Crystal record: Hf2Co3GeSi3 (Amm2)

Hf2Co3GeSi3 was built from Ti2Co3GeSi3 (Amm2; itself made from TiCoSi by substitution) by replacing Ti by Hf.

The geometry is from PBE (GPAW, 650 eV cutoff) under symmetry constraints. Values from the machine-learned potential MACE-MPA-0 follow a separate relaxation.

Computing times, on virtual CPUs of a shared server
Method | k-points | One run
PBE (GPAW) | 9×6×6 | 2.2 min on 4 CPUs
rSCAN (GPAW) | 9×6×6 | 4.3 min on 6 CPUs
MACE-MPA-0 | n/a | under 1 s on 1 CPU
One run is the wall time to compute the 9-atom cell from scratch, at fixed geometry with those k-points, plus any analysis of its bands, orbitals and charges, which differs between methods.

The density of states is a broadened average over interpolated bands, and can be 20% or more from the value at the Fermi level itself. The properties listed below are for a state with no moment on Co.

data_Hf2Co3GeSi3
_symmetry_space_group_name_H-M 'Amm2'
_symmetry_Int_Tables_number 38
_cell_length_a 3.973
_cell_length_b 10.294
_cell_length_c 6.24
_cell_angle_alpha 90
_cell_angle_beta 90
_cell_angle_gamma 90
loop_
_atom_site_label
_atom_site_fract_x
_atom_site_fract_y
_atom_site_fract_z
Si1 0 0.339 0.0213
Si2 0.5 0 0.9398
Hf1 0.5 0.2145 0.2261
Co1 0 0.374 0.4052
Co2 0 0 0.2501
Ge1 0.5 0 0.5049

Property | PBE | MACE-MPA-0
Formation energy (eV/atom) | −0.469 | −0.496
Volume per atom (Å³) | 14.18 | 14.09
Bulk modulus (GPa) | n/a | 163
Density of states within 0.4 eV of E_F (states/eV per atom) | 0.64 | n/a

It has no band gap in PBE.

At 0 K, MACE-MPA-0 finds no imaginary vibration in a supercell of 72 atoms.